Relaxed structures: PtMn

In PtMn, every Mn atom was replaced by V, Fe or Co. Each began in the structure of PtMn, and the atoms and the lattice relaxed within its symmetry.

PtMn (P4/mmm), spin-polarized, relaxed in optB86b-vdW (VASP) (doubtful: the run may have ended in a false, metastable or unconverged electronic or spin state):
{"group": "P4/mmm", "cell": {"a": 2.773, "c": 3.703}, "sites": [["Mn", "1a", 0, 0, 0], ["Pt", "1d", 0.5, 0.5, 0.5]]}

PtFe (P4/mmm), spin-polarized, not the ground state, relaxed in optB86b-vdW (VASP) (doubtful: the run may have ended in a false, metastable or unconverged electronic or spin state):
{"group": "P4/mmm", "cell": {"a": 2.724, "c": 3.67}, "sites": [["Fe", "1a", 0, 0, 0], ["Pt", "1d", 0.5, 0.5, 0.5]]}

PtV (P4/mmm), held on the lattice of PtMn, relaxed in PBEsol (GPAW):
{"group": "P4/mmm", "cell": {"a": 2.743, "c": 3.71}, "sites": [["Pt", "1d", 0.5, 0.5, 0.5], ["V", "1a", 0, 0, 0]]}

PtV (P4/mmm), held on the lattice of PtMn, relaxed in optB86b-vdW (VASP):
{"group": "P4/mmm", "cell": {"a": 2.773, "c": 3.703}, "sites": [["Pt", "1d", 0.5, 0.5, 0.5], ["V", "1a", 0, 0, 0]]}
